Computed properties of GaAsSSe3 (P1)

GaAsSSe3 was modelled from GaPSSe3 (P1) by replacing P by As.

Structure relaxed by r2SCAN in our DFT code. Also run on that structure: the hybrid HSE06 (our DFT code). Relaxed separately: PBEsol (our DFT code).

Computing times, on virtual CPUs of a shared AMD EPYC server
Method | k-points | One run
r2SCAN (our DFT code) | 5×5×6 | 97 s on 1 CPU
PBEsol (our DFT code) | 5×5×6 | 69 s on 1 CPU
DSH (VASP) | 3×3×3 | not given
HSE06 (our DFT code) | 3×3×3 | 55 s on 1 CPU
One run is the wall time to compute the 6-atom cell from scratch, at fixed geometry with those k-points, plus any analysis of its bands, orbitals and charges, which differs between methods. One run of DSH (VASP) leaves out the run for its permittivity.

The formation energy's elemental references include the S8 molecule.

The crystal is triclinic (P1). Its primitive cell in fractional coordinates:
a, b, c = 5.806, 5.901, 6.248 Å; α, β, γ = 118.13°, 116.64°, 90.11°
As 0.2427 0.7488 0.5048
S 0.1331 0.6508 0.7505
Ga 0.0011 0.9989 0.9991
Se 0.365 0.3882 0.2445
Se 0.6075 0.1214 0.7664
Se 0.8746 0.8561 0.2445

Ga has 1 S at 2.30 and 3 Se at 2.41 to 2.42 Å; As has 1 S at 2.19 and 3 Se at 2.34 Å.

Property | r2SCAN | HSE06 | PBEsol
Band gap (eV) | 1.30 | 1.93 | 0.64
Formation energy (eV/atom) | −0.304 | n/a | −0.196
Volume per atom (Å³) | 27.07 | n/a | 25.19
Mean static permittivity | 9.7 | n/a | n/a
Bulk modulus (GPa) | n/a | n/a | 20
Harmonic-mean electron mass (m_e) | 0.676 | n/a | 0.522

In r2SCAN the gap is indirect; the valence edge is mainly Se p; the conduction edge is mainly Se p and As s. Local-orbital vdW-DF-cx in the program SIESTA has no result, as its relaxation didn't settle in 14 steps. MN12-L in the program VASP has no result, as it failed a test of convergence.

At 0 K, r2SCAN finds no imaginary vibration at the zone centre.